Relaxed structures: Au2CuSn4

Hydrostatic pressure was applied to Au2CuSn4. The atoms and the lattice relaxed at each pressure.

Au2CuSn4 (C2/m), relaxed in PBEsol (VASP):
{"group": "C2/m", "cell": {"a": 12.686, "b": 4.153, "c": 7.031, "beta": 123.57}, "sites": [["Au", "4i", 0.2497, 0.5, 0.7582], ["Cu", "2a", 0, 0, 0], ["Sn", "4i", 0.1076, 0, 0.7581], ["Sn", "4i", 0.1124, 0.5, 0.2887]]}

Au2CuSn4 (C2/m), at 0.5 GPa, relaxed in r2SCAN (VASP):
{"group": "C2/m", "cell": {"a": 12.749, "b": 4.177, "c": 7.064, "beta": 123.6}, "sites": [["Au", "4i", 0.2483, 0.5, 0.74], ["Cu", "2a", 0, 0, 0], ["Sn", "4i", 0.1072, 0, 0.4559], ["Sn", "4i", 0.1131, 0.5, 0.9395]]}

Au2CuSn4 (C2/m), at 0.5 GPa, relaxed in PBEsol (VASP):
{"group": "C2/m", "cell": {"a": 12.66, "b": 4.144, "c": 7.013, "beta": 123.54}, "sites": [["Au", "4i", 0.2497, 0.5, 0.7585], ["Cu", "2a", 0, 0, 0], ["Sn", "4i", 0.1072, 0, 0.7574], ["Sn", "4i", 0.1122, 0.5, 0.2888]]}

Au2CuSn4 (C2/m), at 1 GPa, relaxed in r2SCAN (VASP):
{"group": "C2/m", "cell": {"a": 12.727, "b": 4.167, "c": 7.047, "beta": 123.6}, "sites": [["Au", "4i", 0.2484, 0.5, 0.7399], ["Cu", "2a", 0, 0, 0], ["Sn", "4i", 0.1067, 0, 0.4558], ["Sn", "4i", 0.1128, 0.5, 0.9388]]}

Au2CuSn4 (C2/m), at 1 GPa, relaxed in PBEsol (VASP):
{"group": "C2/m", "cell": {"a": 12.638, "b": 4.135, "c": 6.995, "beta": 123.52}, "sites": [["Au", "4i", 0.2497, 0.5, 0.7588], ["Cu", "2a", 0, 0, 0], ["Sn", "4i", 0.1069, 0, 0.7567], ["Sn", "4i", 0.1122, 0.5, 0.289]]}

Au2CuSn4 (C2/m), at 1.5 GPa, relaxed in r2SCAN (VASP):
{"group": "C2/m", "cell": {"a": 12.703, "b": 4.156, "c": 7.035, "beta": 123.61}, "sites": [["Au", "4i", 0.2485, 0.5, 0.7398], ["Cu", "2a", 0, 0, 0], ["Sn", "4i", 0.1063, 0, 0.4555], ["Sn", "4i", 0.1125, 0.5, 0.9379]]}

Au2CuSn4 (C2/m), at 1.5 GPa, relaxed in PBEsol (VASP):
{"group": "C2/m", "cell": {"a": 12.611, "b": 4.125, "c": 6.983, "beta": 123.48}, "sites": [["Au", "4i", 0.2498, 0.5, 0.759], ["Cu", "2a", 0, 0, 0], ["Sn", "4i", 0.1065, 0, 0.7563], ["Sn", "4i", 0.1118, 0.5, 0.2891]]}

Au2CuSn4 (C2/m), at 2 GPa, relaxed in r2SCAN (VASP):
{"group": "C2/m", "cell": {"a": 12.681, "b": 4.149, "c": 7.02, "beta": 123.61}, "sites": [["Au", "4i", 0.2484, 0.5, 0.7572], ["Cu", "2a", 0, 0, 0], ["Sn", "4i", 0.106, 0, 0.7567], ["Sn", "4i", 0.1123, 0.5, 0.287]]}

Au2CuSn4 (C2/m), at 2 GPa, relaxed in PBEsol (VASP):
{"group": "C2/m", "cell": {"a": 12.588, "b": 4.116, "c": 6.969, "beta": 123.47}, "sites": [["Au", "4i", 0.2498, 0.5, 0.7592], ["Cu", "2a", 0, 0, 0], ["Sn", "4i", 0.1062, 0, 0.7557], ["Sn", "4i", 0.1115, 0.5, 0.2892]]}
